Computed properties of Mo3S3SeTe2 (Cm)

The starting structure is that of MoS2 (R3m), with 1/3 of the S replaced by Te and 1/6 of the S replaced by Se in one ordered arrangement.

HSE06+D3: hybrid DFT (VASP), gave the structure
r2SCAN+D3(BJ): meta-GGA DFT (our DFT code), relaxed for itself
PET-MAD-S 1.6+D3(BJ): machine-learned potential, relaxed for itself

Computing times, on virtual CPUs of a shared AMD EPYC server
Method | k-points | One run
HSE06+D3 (VASP) | 3×3×3 | not given
r2SCAN+D3(BJ) (our DFT code) | 5×5×4 | 94 s on 1 CPU
r2SCAN+rVV10 (VASP) | 5×5×4 | not given
HSE12s (our DFT code) | 3×3×3 | 97 s on 1 CPU
PET-MAD-S 1.6+D3(BJ) | n/a | under 1 s on 1 CPU
One run is the wall time to compute the 9-atom cell from scratch, at fixed geometry with those k-points, plus any analysis of its bands, orbitals and charges, which differs between methods. Semilocal runs correct the energies, forces and stresses of HSE06+D3 (VASP) and HSE12s (our DFT code) for a coarse k-mesh, and a single run's time leaves them out.

Spin-orbit coupling is left out of the properties listed below, though the crystal holds Te. The formation energy's elemental references include the S8 molecule. HSE06+D3 (VASP): In tests on layered crystals, this functional mostly had a layer's own lattice within 1%, but put the layers 2 to 3% too far apart. The HSE06+D3 k-mesh is coarse, which can put its gap about 0.05 eV off.

data_Mo3S3SeTe2
_symmetry_space_group_name_H-M 'Cm'
_symmetry_Int_Tables_number 8
_cell_length_a 5.655
_cell_length_b 9.783
_cell_length_c 6.893
_cell_angle_alpha 90
_cell_angle_beta 104.14
_cell_angle_gamma 90
loop_
_atom_site_label
_atom_site_fract_x
_atom_site_fract_y
_atom_site_fract_z
S1 0.4312 0.1662 0.7714
S2 0.0623 0 0.2107
Se1 0.9231 0 0.7346
Mo1 0.3318 0.3354 0.9888
Mo2 0.3268 0 0.9906
Te1 0.0819 0.3325 0.2748

Band gap (eV): HSE06+D3 gives 1.24, r2SCAN+D3(BJ) gives 0.79
Formation energy (eV/atom): r2SCAN+D3(BJ) gives −0.734, PET-MAD-S 1.6+D3(BJ) gives −0.742
Volume per atom (Å³): HSE06+D3 gives 20.54, r2SCAN+D3(BJ) gives 20.92, PET-MAD-S 1.6+D3(BJ) gives 20.80
Bulk modulus (GPa): PET-MAD-S 1.6+D3(BJ) gives 43

In HSE06+D3 the gap is indirect.

At 0 K, rVV10 in our DFT code finds no imaginary vibration at the zone centre.